Crystal record: Sr2TiGaN (P4/mmm)

Sr2TiGaN was modelled from Sr2RuGaN (P4/mmm) by replacing Ru by Ti.

How was it computed?
Structure relaxed by r2SCAN in our DFT code. Also run on that structure: the hybrid HSE06 (our DFT code).

Computing times, on virtual CPUs of a shared AMD EPYC server
Method | k-points | One run
r2SCAN (our DFT code) | 8×8×11 | 81 s on 1 CPU
r2SCAN+SOC (VASP) | 8×8×11 | not given
r2SCAN (our DFT code, second run) | 8×8×11 | 48 s on 1 CPU
HSE06 (our DFT code) | 7×7×9 | 1.8 min on 8 CPUs
PBEsol+DMFT (w2dynamics) | 10×8×8 | not given
One run is the wall time to compute the 5-atom cell from scratch, at fixed geometry with those k-points, plus any analysis of its bands, orbitals and charges, which differs between methods. DMFT's k-points and times are for primitive cells, which can have fewer atoms, and one run covers its bands and all the iterations of its loop.

A machine-learned potential finds that this structure, once disturbed, distorts and gains at least 40 meV per atom. r2SCAN tends to overstate a metal's moments. The plasma energy is the unscreened one, from the bands' slopes on the Fermi surface, which was sampled on a fine grid of its own, and not on the k-mesh. It is not the plasmon's energy, which is shifted by transitions between bands. Among metals that have been measured, Drude fits to optical data mostly come within 10% of such values for simple and noble metals. They are up to about 40% lower for transition metals and their compounds, and lower still for strongly correlated ones. The mean over directions is a root mean square, and can be far from the value in any one direction: here the values in the basal plane and along c differ by a factor of up to 2.0. HSE06 tends to make a metal's bands too wide and its moments too large, so a GGA is often nearer to measurement. Bulk Sr2TiGaN was computed with parallel spins. At its relaxed geometry under PBEsol, the lower of two antiparallel starts ends within 15 meV per magnetic atom, so the true order is left open. That test may not hold for r2SCAN, which finds much larger moments.

Where are the atoms?
Tetragonal, P4/mmm (No. 123), with a = 5.440 Å, c = 3.996 Å
N 1b (0, 0, 1/2)
Ga 1c (1/2, 1/2, 0)
Sr 2e (0, 1/2, 1/2)
Ti 1a (0, 0, 0)

What does the calculation predict?
Formation energy (eV/atom): r2SCAN gives −0.642
Spin moment per atom (μB): r2SCAN gives 0.22, HSE06 gives 0.22
Volume per atom (Å³): r2SCAN gives 23.65
Drude plasma energy (mean over directions), in eV: r2SCAN gives 2.80

It has no band gap in r2SCAN, and the states at the Fermi level are mainly Ga p and Ti d. It has none in HSE06 either. Local-orbital LDA in the program SIESTA disagrees on the volume per atom, giving 21.97 Å³. Dynamical mean-field theory (PBEsol+DMFT in w2dynamics; U = 4.6 eV and J = 0.57 eV on Ti d; a static U of 6 eV on N p) describes the paramagnet at 600 K. Such results depend on U and J, and some true Mott insulators stay metals. The paramagnet is a metal whose quasiparticles are damped, so its mass enhancement is rough. It has a mass enhancement of 3.3 and unscreened d moments of up to 1.1 μB.

What is known of its stability?
At 0 K, PBEsol in our DFT code finds it unstable, with imaginary vibration at the zone centre (down to 62i cm⁻¹).